Relaxed structures: InP

The outermost plane of In on both faces of a (110) film of InP was replaced by Al, Ga or Y. The film has 8 atoms in its cell. They relaxed, at the in-plane lattice that an earlier step gave it.

A (110) film of InP, about 8 Å thick, relaxed in PBEsol (Quantum ESPRESSO):
8
Lattice="3.8541 0 0 0 5.4505 0 0 0 18.7907" pbc="T T F"
P 1.927 0 6.448
In 1.927 2.725 6.71
In 0 0 8.208
P 0 2.725 8.479
P 1.927 0 10.312
In 1.927 2.725 10.582
In 0 0 12.081
P 0 2.725 12.343

A (110) film of InP, about 8 Å thick, with Al for the outermost In, relaxed in PBEsol (Quantum ESPRESSO):
8
Lattice="3.8541 0 0 0 5.4505 0 0 0 18.8887" pbc="T T F"
P 1.927 0 6.51
Al 1.927 2.725 7.005
In 0 0 8.198
P 0 2.725 8.42
P 1.927 0 10.468
In 1.927 2.725 10.69
Al 0 0 11.884
P 0 2.725 12.379

A (110) film of InP, about 8 Å thick, with Ga for the outermost In, relaxed in PBEsol (Quantum ESPRESSO):
8
Lattice="3.8541 0 0 0 5.4505 0 0 0 18.8887" pbc="T T F"
P 1.927 0 6.526
Ga 1.927 2.725 6.976
In 0 0 8.237
P 0 2.725 8.45
P 1.927 0 10.439
In 1.927 2.725 10.652
Ga 0 0 11.913
P 0 2.725 12.363

A (110) film of InP, about 8 Å thick, with Y for the outermost In, relaxed in PBEsol (Quantum ESPRESSO):
8
Lattice="3.8541 0 0 0 5.4505 0 0 0 18.8887" pbc="T T F"
P 1.927 0 6.247
Y 1.927 2.725 6.957
In 0 0 7.989
P 0 2.725 8.745
P 1.927 0 10.144
In 1.927 2.725 10.9
Y 0 0 11.932
P 0 2.725 12.641
